Relaxed structures: Hf2TiN2O3

One point defect at a time was put into Hf2TiN2O3: Hf-on-Ti antisite; Hf vacancy (site 1 of 3). The perfect cell has 48 atoms. Its lattice was held, and the atoms relaxed.

Hf2TiN2O3 (Amm2), relaxed in HSE06:
{"group": "Amm2", "cell": {"a": 10.457, "b": 3.927, "c": 10.221}, "sites": [["Hf", "2a", 0, 0, 0.8072], ["Hf", "2b", 0.5, 0, 0.1919], ["Hf", "4c", 0.3008, 0, 0.8571], ["N", "4c", 0.1719, 0, 0.6907], ["N", "4c", 0.3213, 0, 0.2956], ["O", "2a", 0, 0, 0.2446], ["O", "2b", 0.5, 0, 0.7594], ["O", "4c", 0.1336, 0, 0.9628], ["O", "4c", 0.3626, 0, 0.047], ["Ti", "4c", 0.1965, 0, 0.1453]]}

Hf2TiN2O3 (Amm2), relaxed in r2SCAN:
{"group": "Amm2", "cell": {"a": 10.454, "b": 3.938, "c": 10.228}, "sites": [["Hf", "2a", 0, 0, 0.8067], ["Hf", "2b", 0.5, 0, 0.1924], ["Hf", "4c", 0.3011, 0, 0.8573], ["N", "4c", 0.1719, 0, 0.6902], ["N", "4c", 0.3216, 0, 0.2969], ["O", "2a", 0, 0, 0.2449], ["O", "2b", 0.5, 0, 0.7588], ["O", "4c", 0.1332, 0, 0.9622], ["O", "4c", 0.3635, 0, 0.0466], ["Ti", "4c", 0.196, 0, 0.1453]]}

Hf2TiN2O3 (Amm2), relaxed in r2SCAN+rVV10:
{"group": "Amm2", "cell": {"a": 10.421, "b": 3.934, "c": 10.193}, "sites": [["Hf", "2a", 0, 0, 0.8062], ["Hf", "2b", 0.5, 0, 0.1929], ["Hf", "4c", 0.3014, 0, 0.8574], ["N", "4c", 0.172, 0, 0.6895], ["N", "4c", 0.3213, 0, 0.2975], ["O", "2a", 0, 0, 0.2441], ["O", "2b", 0.5, 0, 0.7593], ["O", "4c", 0.1327, 0, 0.9623], ["O", "4c", 0.3638, 0, 0.0468], ["Ti", "4c", 0.1955, 0, 0.1453]]}

A neutral Hf-on-Ti antisite in Hf2TiN2O3 (Amm2), 48-atom cell, relaxed in HSE06:
48
Lattice="0 5.8906 5.1105 0 5.8906 -5.1105 -10.4568 0 0" pbc="T T T"
O -1.39 5.891 -4.717
O -9.074 5.891 -4.627
Hf -7.278 5.891 -3.611
Hf -3.143 5.891 -3.646
Hf -0.023 5.891 -3.089
N -7.065 3.934 -3.018
N -3.351 3.922 -3.029
N -7.065 7.847 -3.018
N -3.351 7.86 -3.029
O -5.206 5.891 -2.63
O -0.085 3.933 -2.495
O -0.085 7.848 -2.495
Hf -5.207 3.921 -1.96
Hf -5.207 7.86 -1.96
N -8.662 5.891 -1.926
N -1.832 5.891 -1.923
Ti -8.371 3.936 -1.473
Ti -2.046 3.92 -1.498
Ti -8.371 7.845 -1.473
Ti -2.046 7.861 -1.498
O -6.653 3.902 -0.482
O -3.789 3.913 -0.481
O -6.653 7.879 -0.482
O -3.789 7.868 -0.481
O -9.05 3.91 0.373
O -1.399 3.913 0.366
O -9.05 7.871 0.373
O -1.399 7.868 0.366
Hf -7.296 3.911 1.452
Hf -3.151 3.933 1.454
Hf -3.151 7.848 1.454
Hf -7.296 7.87 1.452
Hf -0.016 3.893 1.939
Hf -0.016 7.888 1.939
N -7.062 5.891 2.039
N -3.374 5.891 2.082
O -5.219 3.925 2.459
O -5.219 7.856 2.459
O -10.419 5.891 2.563
N -8.681 3.836 3.122
N -1.797 3.951 3.15
Hf -5.24 5.891 3.144
N -1.797 7.83 3.15
N -8.681 7.945 3.122
Hf -8.504 5.891 3.649
Ti -2.091 5.891 3.632
O -3.782 5.891 4.628
O -6.621 5.891 4.676

A neutral Hf-on-Ti antisite in Hf2TiN2O3 (Amm2), 48-atom cell, relaxed in PBEsol:
48
Lattice="0 5.8943 5.0936 0 5.8943 -5.0936 -10.4041 0 0" pbc="T T T"
O -1.368 5.894 -4.698
O -9.036 5.894 -4.611
Hf -7.242 5.894 -3.6
Hf -3.126 5.894 -3.637
Hf -0.02 5.894 -3.064
N -7.035 3.934 -3.026
N -3.336 3.926 -3.035
N -7.035 7.854 -3.026
N -3.336 7.863 -3.035
O -5.183 5.894 -2.627
O -0.058 3.935 -2.469
O -0.058 7.853 -2.469
Hf -5.186 3.924 -1.971
Hf -5.186 7.865 -1.971
N -8.611 5.894 -1.91
N -1.823 5.894 -1.907
Ti -8.342 3.938 -1.476
Ti -2.04 3.923 -1.491
Ti -8.342 7.85 -1.476
Ti -2.04 7.866 -1.491
O -6.612 3.906 -0.482
O -3.783 3.918 -0.477
O -6.612 7.883 -0.482
O -3.783 7.87 -0.477
O -9.019 3.915 0.373
O -1.383 3.913 0.371
O -9.019 7.873 0.373
O -1.383 7.876 0.371
Hf -7.261 3.916 1.443
Hf -7.261 7.872 1.443
Hf -3.134 3.934 1.45
Hf -3.134 7.855 1.45
Hf -0.014 3.896 1.951
N -7.027 5.894 2.019
Hf -0.014 7.892 1.951
N -3.349 5.894 2.061
O -5.192 3.929 2.445
O -5.192 7.86 2.445
O -10.388 5.894 2.573
N -8.633 3.851 3.12
Hf -5.209 5.894 3.119
N -8.633 7.937 3.12
N -1.792 3.945 3.153
N -1.792 7.844 3.153
Hf -8.453 5.894 3.636
Ti -2.066 5.894 3.615
O -3.77 5.894 4.614
O -6.579 5.894 4.659

A neutral Hf-on-Ti antisite in Hf2TiN2O3 (Amm2), 48-atom cell, relaxed in r2SCAN:
48
Lattice="0 5.9077 5.114 0 5.9077 -5.114 -10.4537 0 0" pbc="T T T"
O -1.384 5.908 -4.715
O -9.073 5.908 -4.631
Hf -3.145 5.908 -3.652
Hf -7.273 5.908 -3.616
Hf -0.02 5.908 -3.088
N -7.063 3.944 -3.035
N -3.354 3.934 -3.043
N -7.063 7.871 -3.035
N -3.354 7.881 -3.043
O -5.208 5.908 -2.627
O -0.066 3.944 -2.498
O -0.066 7.871 -2.498
Hf -5.21 3.933 -1.968
Hf -5.21 7.883 -1.968
N -8.657 5.908 -1.925
N -1.828 5.908 -1.921
Ti -8.38 3.945 -1.478
Ti -2.046 3.932 -1.496
Ti -8.38 7.87 -1.478
Ti -2.046 7.883 -1.496
O -6.644 3.913 -0.481
O -3.799 3.926 -0.477
O -6.644 7.902 -0.481
O -3.799 7.889 -0.477
O -9.054 3.923 0.378
O -1.395 3.924 0.374
O -9.054 7.892 0.378
O -1.395 7.892 0.374
Hf -7.291 3.925 1.449
Hf -7.291 7.891 1.449
Hf -3.153 3.943 1.455
Hf -3.153 7.872 1.455
Hf -0.014 3.905 1.949
Hf -0.014 7.91 1.949
N -7.059 5.908 2.031
N -3.372 5.908 2.072
O -5.217 3.937 2.466
O -5.217 7.878 2.466
O -10.426 5.908 2.57
N -8.677 3.857 3.13
Hf -5.236 5.908 3.141
N -8.677 7.958 3.13
N -1.796 3.957 3.158
N -1.796 7.858 3.158
Ti -2.08 5.908 3.634
Hf -8.498 5.908 3.651
O -3.789 5.908 4.634
O -6.615 5.908 4.678

A neutral Hf-on-Ti antisite in Hf2TiN2O3 (Amm2), 48-atom cell, relaxed in r2SCAN+rVV10:
48
Lattice="0 5.9009 5.0965 0 5.9009 -5.0965 -10.4212 0 0" pbc="T T T"
O -1.373 5.901 -4.7
O -9.049 5.901 -4.614
Hf -7.248 5.901 -3.604
Hf -3.137 5.901 -3.641
Hf -0.019 5.901 -3.071
N -7.045 3.939 -3.032
N -3.342 3.931 -3.039
N -7.045 7.863 -3.032
N -3.342 7.871 -3.039
O -5.192 5.901 -2.622
O -0.057 3.94 -2.48
O -0.057 7.862 -2.48
Hf -5.195 3.928 -1.967
Hf -5.195 7.874 -1.967
N -8.628 5.901 -1.909
N -1.823 5.901 -1.907
Ti -8.363 3.941 -1.474
Ti -2.038 3.927 -1.489
Ti -8.363 7.861 -1.474
Ti -2.038 7.874 -1.489
O -6.622 3.907 -0.481
O -3.79 3.922 -0.476
O -6.622 7.894 -0.481
O -3.79 7.88 -0.476
O -9.032 3.919 0.375
O -1.387 3.919 0.373
O -9.032 7.883 0.375
O -1.387 7.883 0.373
Hf -7.267 3.921 1.441
Hf -3.146 3.938 1.449
Hf -7.267 7.881 1.441
Hf -3.146 7.864 1.449
Hf -0.014 3.901 1.947
Hf -0.014 7.901 1.947
N -7.038 5.901 2.018
N -3.356 5.901 2.059
O -5.201 3.933 2.453
O -5.201 7.869 2.453
O -10.404 5.901 2.567
N -8.649 3.856 3.125
Hf -5.217 5.901 3.125
N -8.649 7.946 3.125
N -1.792 3.949 3.156
N -1.792 7.853 3.156
Hf -8.471 5.901 3.64
Ti -2.063 5.901 3.62
O -3.778 5.901 4.617
O -6.591 5.901 4.661

A neutral Hf vacancy (site 1 of 3) in Hf2TiN2O3 (Amm2), 48-atom cell, spin-polarized, relaxed in HSE06:
{"group": "Amm2", "cell": {"a": 10.457, "b": 11.781, "c": 10.221}, "sites": [["Hf", "2b", 0.5, 0, 0.7973], ["Hf", "4c", 0.2953, 0, 0.1275], ["Hf", "4d", 0, 0.1679, 0.6935], ["Hf", "4e", 0.5, 0.1629, 0.3083], ["Hf", "8f", 0.3047, 0.1689, 0.6391], ["N", "4c", 0.1702, 0, 0.3404], ["N", "4c", 0.3267, 0, 0.693], ["N", "8f", 0.1753, 0.1624, 0.8061], ["N", "8f", 0.3109, 0.1613, 0.207], ["O", "2a", 0, 0, 0.7527], ["O", "2b", 0.5, 0, 0.2363], ["O", "4c", 0.1396, 0, 0.0221], ["O", "4c", 0.3688, 0, 0.9493], ["O", "4d", 0, 0.179, 0.2868], ["O", "4e", 0.5, 0.1723, 0.7349], ["O", "8f", 0.1332, 0.1714, 0.539], ["O", "8f", 0.3637, 0.1767, 0.4517], ["Ti", "4c", 0.1942, 0, 0.8552], ["Ti", "8f", 0.1837, 0.1831, 0.3565]]}

A neutral Hf vacancy (site 1 of 3) in Hf2TiN2O3 (Amm2), 48-atom cell, spin-polarized, relaxed in PBEsol:
{"group": "Amm2", "cell": {"a": 10.404, "b": 11.789, "c": 10.187}, "sites": [["Hf", "2b", 0.5, 0, 0.8019], ["Hf", "4c", 0.2885, 0, 0.1334], ["Hf", "4d", 0, 0.1685, 0.6959], ["Hf", "4e", 0.5, 0.1621, 0.3064], ["Hf", "8f", 0.3043, 0.1684, 0.64], ["N", "4c", 0.1738, 0, 0.3231], ["N", "4c", 0.3249, 0, 0.6955], ["N", "8f", 0.1752, 0.1646, 0.8079], ["N", "8f", 0.3146, 0.1635, 0.2035], ["O", "2a", 0, 0, 0.7528], ["O", "2b", 0.5, 0, 0.2368], ["O", "4c", 0.1345, 0, 0.0231], ["O", "4c", 0.3665, 0, 0.9514], ["O", "4d", 0, 0.1752, 0.2879], ["O", "4e", 0.5, 0.1703, 0.7371], ["O", "8f", 0.1321, 0.1709, 0.5396], ["O", "8f", 0.3634, 0.17, 0.4515], ["Ti", "4c", 0.1935, 0, 0.8566], ["Ti", "8f", 0.1838, 0.175, 0.3558]]}

A neutral Hf vacancy (site 1 of 3) in Hf2TiN2O3 (Amm2), 48-atom cell, spin-polarized, relaxed in r2SCAN:
{"group": "Amm2", "cell": {"a": 10.454, "b": 11.815, "c": 10.228}, "sites": [["Hf", "2b", 0.5, 0, 0.7981], ["Hf", "4c", 0.2943, 0, 0.1284], ["Hf", "4d", 0, 0.168, 0.6943], ["Hf", "4e", 0.5, 0.1627, 0.3077], ["Hf", "8f", 0.3048, 0.1685, 0.6394], ["N", "4c", 0.1713, 0, 0.3367], ["N", "4c", 0.3267, 0, 0.693], ["N", "8f", 0.1752, 0.1627, 0.8066], ["N", "8f", 0.312, 0.1619, 0.2053], ["O", "2a", 0, 0, 0.7532], ["O", "2b", 0.5, 0, 0.2375], ["O", "4c", 0.138, 0, 0.0237], ["O", "4c", 0.3689, 0, 0.9502], ["O", "4d", 0, 0.1778, 0.2856], ["O", "4e", 0.5, 0.1718, 0.736], ["O", "8f", 0.1328, 0.1703, 0.5393], ["O", "8f", 0.3642, 0.1752, 0.4519], ["Ti", "4c", 0.1931, 0, 0.8556], ["Ti", "8f", 0.1838, 0.1815, 0.3563]]}

A neutral Hf vacancy (site 1 of 3) in Hf2TiN2O3 (Amm2), 48-atom cell, spin-polarized, relaxed in r2SCAN+rVV10:
{"group": "Amm2", "cell": {"a": 10.421, "b": 11.802, "c": 10.193}, "sites": [["Hf", "2b", 0.5, 0, 0.7983], ["Hf", "4c", 0.2937, 0, 0.1287], ["Hf", "4d", 0, 0.1682, 0.6945], ["Hf", "4e", 0.5, 0.1626, 0.307], ["Hf", "8f", 0.305, 0.1683, 0.6394], ["N", "4c", 0.1714, 0, 0.337], ["N", "4c", 0.3263, 0, 0.6928], ["N", "8f", 0.1751, 0.1628, 0.8073], ["N", "8f", 0.312, 0.1621, 0.2047], ["O", "2a", 0, 0, 0.7538], ["O", "2b", 0.5, 0, 0.2366], ["O", "4c", 0.1366, 0, 0.0243], ["O", "4c", 0.3685, 0, 0.9504], ["O", "4d", 0, 0.1769, 0.2849], ["O", "4e", 0.5, 0.1716, 0.736], ["O", "8f", 0.1324, 0.1699, 0.5392], ["O", "8f", 0.3643, 0.1751, 0.4517], ["Ti", "4c", 0.1922, 0, 0.8559], ["Ti", "8f", 0.1837, 0.1811, 0.3562]]}
